Relaxed structures: Sr2ZrTiO6

Hydrostatic pressure was applied to Sr2ZrTiO6. The atoms and the lattice relaxed at each pressure.

Sr2ZrTiO6 (P4mm), at 2 GPa, relaxed in PBEsol (GPAW):
{"group": "P4mm", "cell": {"a": 5.618, "c": 4.082}, "sites": [["O", "1a", 0, 0, 0.4474], ["O", "1b", 0.5, 0.5, 0.4314], ["O", "4d", 0.2422, 0.2422, 0.9504], ["Sr", "2c", 0, 0.5, 0.3926], ["Ti", "1a", 0, 0, 0.8928], ["Zr", "1b", 0.5, 0.5, 0.9217]]}

Sr2ZrTiO6 (P4mm), at 4 GPa, relaxed in PBEsol (GPAW):
{"group": "P4mm", "cell": {"a": 5.6, "c": 4.058}, "sites": [["O", "1a", 0, 0, 0.4446], ["O", "1b", 0.5, 0.5, 0.4309], ["O", "4d", 0.2422, 0.2422, 0.9488], ["Sr", "2c", 0, 0.5, 0.3965], ["Ti", "1a", 0, 0, 0.8936], ["Zr", "1b", 0.5, 0.5, 0.9224]]}

Sr2ZrTiO6 (P4mm), at 6 GPa, relaxed in PBEsol (GPAW):
{"group": "P4mm", "cell": {"a": 5.582, "c": 4.036}, "sites": [["O", "1a", 0, 0, 0.4422], ["O", "1b", 0.5, 0.5, 0.4306], ["O", "4d", 0.2422, 0.2422, 0.9476], ["Sr", "2c", 0, 0.5, 0.3997], ["Ti", "1a", 0, 0, 0.8944], ["Zr", "1b", 0.5, 0.5, 0.9229]]}
